Relaxed structures: In2NAs

The amount of Cd in In2NAs was varied, by putting it in place of one In atom (site 3 of 6) in cells of 36 and 12 atoms. In each cell the atoms and the lattice relaxed.

In2NAs (P3m1), relaxed in PBEsol (VASP):
{"group": "P3m1", "cell": {"a": 3.878, "c": 19.562}, "sites": [["As", "1a", 0, 0, 0.7701], ["As", "1b", "1/3", "2/3", 0.2991], ["As", "1b", "1/3", "2/3", 0.9638], ["In", "1a", 0, 0, 0.0255], ["In", "1a", 0, 0, 0.361], ["In", "1a", 0, 0, 0.6332], ["In", "1b", "1/3", "2/3", 0.1634], ["In", "1b", "1/3", "2/3", 0.4974], ["In", "1b", "1/3", "2/3", 0.8312], ["N", "1a", 0, 0, 0.1357], ["N", "1a", 0, 0, 0.4719], ["N", "1b", "1/3", "2/3", 0.6078]]}

Cd substituting for In (site 3 of 6) in In2NAs (P3m1), 5.56% Cd, relaxed in PBEsol (VASP):
{"group": "P31m", "cell": {"a": 6.687, "c": 19.672}, "sites": [["As", "1a", 0, 0, 0.3006], ["As", "1a", 0, 0, 0.9619], ["As", "2b", "1/3", "2/3", 0.2977], ["As", "2b", "1/3", "2/3", 0.9645], ["As", "3c", 0, 0.6633, 0.7692], ["Cd", "1a", 0, 0, 0.4959], ["In", "1a", 0, 0, 0.1653], ["In", "1a", 0, 0, 0.8294], ["In", "2b", "1/3", "2/3", 0.1634], ["In", "2b", "1/3", "2/3", 0.4974], ["In", "2b", "1/3", "2/3", 0.8327], ["In", "3c", 0, 0.6634, 0.3632], ["In", "3c", 0, 0.6695, 0.0262], ["In", "3c", 0, 0.67, 0.6308], ["N", "1a", 0, 0, 0.6107], ["N", "2b", "1/3", "2/3", 0.608], ["N", "3c", 0, 0.6493, 0.4713], ["N", "3c", 0, 0.6678, 0.1356]]}

Cd substituting for In (site 3 of 6) in In2NAs (P3m1), 16.7% Cd, relaxed in PBEsol (VASP):
12
Lattice="3.8336 0 0 -1.9168 3.32 0 0 0 19.9401" pbc="T T T"
In 1.917 1.107 0.554
N 1.917 1.107 2.702
In 0 0 3.295
As 0 0 5.93
In 1.917 1.107 7.314
N 1.917 1.107 9.372
Cd 0 0 9.883
N 0 0 12.178
In 1.917 1.107 12.475
As 1.917 1.107 15.316
In 0 0 16.61
As 0 0 19.226
